Relaxed structures: HfTi2Cu4Si4

Biaxial strain was applied to HfTi2Cu4Si4 in the (010) plane. Positive strain is tensile. Indices refer to the conventional cell of the ordered crystal (Imm2). The atoms and the rest of the lattice relaxed, so that the only stress is the imposed one.

HfTi2Cu4Si4 (Imm2), -1% biaxial strain in the (010) plane, relaxed in r2SCAN (VASP):
{"group": "Imm2", "cell": {"a": 3.794, "b": 6.34, "c": 12.57}, "sites": [["Cu", "4d", 0, 0.3037, 0.3275], ["Cu", "4d", 0, 0.3062, 0.6726], ["Hf", "2b", 0, 0.5, 0.1215], ["Si", "2a", 0, 0, 0.2164], ["Si", "2a", 0, 0, 0.787], ["Si", "4d", 0, 0.1945, 0.4981], ["Ti", "2a", 0, 0, 0.0003], ["Ti", "2b", 0, 0.5, 0.8783]]}

HfTi2Cu4Si4 (Imm2), -1% biaxial strain in the (010) plane, relaxed in PBEsol (Quantum ESPRESSO):
{"group": "Imm2", "cell": {"a": 3.78, "b": 6.299, "c": 12.517}, "sites": [["Cu", "4d", 0, 0.304, 0.3277], ["Cu", "4d", 0, 0.3065, 0.6723], ["Hf", "2b", 0, 0.5, 0.1213], ["Si", "2a", 0, 0, 0.2167], ["Si", "2a", 0, 0, 0.7871], ["Si", "4d", 0, 0.1952, 0.498], ["Ti", "2a", 0, 0, 0.0003], ["Ti", "2b", 0, 0.5, 0.8786]]}

HfTi2Cu4Si4 (Imm2), -0.5% biaxial strain in the (010) plane, relaxed in r2SCAN (VASP):
{"group": "Imm2", "cell": {"a": 3.813, "b": 6.31, "c": 12.634}, "sites": [["Cu", "4d", 0, 0.3035, 0.3278], ["Cu", "4d", 0, 0.306, 0.6724], ["Hf", "2b", 0, 0.5, 0.1218], ["Si", "2a", 0, 0, 0.2159], ["Si", "2a", 0, 0, 0.7872], ["Si", "4d", 0, 0.1947, 0.4982], ["Ti", "2a", 0, 0, 0.0002], ["Ti", "2b", 0, 0.5, 0.8782]]}

HfTi2Cu4Si4 (Imm2), -0.5% biaxial strain in the (010) plane, relaxed in PBEsol (Quantum ESPRESSO):
{"group": "Imm2", "cell": {"a": 3.799, "b": 6.27, "c": 12.58}, "sites": [["Cu", "4d", 0, 0.3037, 0.3279], ["Cu", "4d", 0, 0.3063, 0.6722], ["Hf", "2b", 0, 0.5, 0.1214], ["Si", "2a", 0, 0, 0.2162], ["Si", "2a", 0, 0, 0.7873], ["Si", "4d", 0, 0.1954, 0.4981], ["Ti", "2a", 0, 0, 0.0002], ["Ti", "2b", 0, 0.5, 0.8785]]}

HfTi2Cu4Si4 (Imm2), +0.5% biaxial strain in the (010) plane, relaxed in r2SCAN (VASP):
{"group": "Imm2", "cell": {"a": 3.851, "b": 6.254, "c": 12.761}, "sites": [["Cu", "4d", 0, 0.303, 0.3282], ["Cu", "4d", 0, 0.3056, 0.6721], ["Hf", "2b", 0, 0.5, 0.1221], ["Si", "2a", 0, 0, 0.2151], ["Si", "2a", 0, 0, 0.7875], ["Si", "4d", 0, 0.1951, 0.4983], ["Ti", "2a", 0, 0, 0], ["Ti", "2b", 0, 0.5, 0.878]]}

HfTi2Cu4Si4 (Imm2), +0.5% biaxial strain in the (010) plane, relaxed in PBEsol (Quantum ESPRESSO):
{"group": "Imm2", "cell": {"a": 3.837, "b": 6.215, "c": 12.707}, "sites": [["Cu", "4d", 0, 0.3031, 0.3283], ["Cu", "4d", 0, 0.3057, 0.6719], ["Hf", "2b", 0, 0.5, 0.1217], ["Si", "2a", 0, 0, 0.2153], ["Si", "2a", 0, 0, 0.7877], ["Si", "4d", 0, 0.196, 0.4982], ["Ti", "2a", 0, 0, 0], ["Ti", "2b", 0, 0.5, 0.8784]]}

HfTi2Cu4Si4 (Imm2), +1% biaxial strain in the (010) plane, relaxed in r2SCAN (VASP):
{"group": "Imm2", "cell": {"a": 3.87, "b": 6.227, "c": 12.824}, "sites": [["Cu", "4d", 0, 0.3027, 0.3284], ["Cu", "4d", 0, 0.3053, 0.6719], ["Hf", "2b", 0, 0.5, 0.1222], ["Si", "2a", 0, 0, 0.2147], ["Si", "2a", 0, 0, 0.7877], ["Si", "4d", 0, 0.1954, 0.4984], ["Ti", "2a", 0, 0, 0], ["Ti", "2b", 0, 0.5, 0.878]]}

HfTi2Cu4Si4 (Imm2), +1% biaxial strain in the (010) plane, relaxed in PBEsol (Quantum ESPRESSO):
{"group": "Imm2", "cell": {"a": 3.856, "b": 6.188, "c": 12.77}, "sites": [["Cu", "4d", 0, 0.3028, 0.3285], ["Cu", "4d", 0, 0.3054, 0.6718], ["Hf", "2b", 0, 0.5, 0.1219], ["Si", "2a", 0, 0, 0.2148], ["Si", "2a", 0, 0, 0.788], ["Si", "4d", 0, 0.1964, 0.4983], ["Ti", "2a", 0, 0, 0.9999], ["Ti", "2b", 0, 0.5, 0.8784]]}

HfTi2Cu4Si4 (Imm2), +1% biaxial strain in the (010) plane, other dimensions held, relaxed in r2SCAN (VASP):
{"group": "Imm2", "cell": {"a": 3.87, "b": 6.281, "c": 12.824}, "sites": [["Cu", "4d", 0, 0.3031, 0.3283], ["Cu", "4d", 0, 0.3056, 0.672], ["Hf", "2b", 0, 0.5, 0.1221], ["Si", "2a", 0, 0, 0.2151], ["Si", "2a", 0, 0, 0.7874], ["Si", "4d", 0, 0.195, 0.4984], ["Ti", "2a", 0, 0, 0], ["Ti", "2b", 0, 0.5, 0.8781]]}

HfTi2Cu4Si4 (Imm2), +1% biaxial strain in the (010) plane, other dimensions held, relaxed in PBEsol (Quantum ESPRESSO):
{"group": "Imm2", "cell": {"a": 3.856, "b": 6.242, "c": 12.77}, "sites": [["Cu", "4d", 0, 0.3032, 0.3284], ["Cu", "4d", 0, 0.3058, 0.6718], ["Hf", "2b", 0, 0.5, 0.1218], ["Si", "2a", 0, 0, 0.2153], ["Si", "2a", 0, 0, 0.7876], ["Si", "4d", 0, 0.1958, 0.4983], ["Ti", "2a", 0, 0, 0], ["Ti", "2b", 0, 0.5, 0.8784]]}
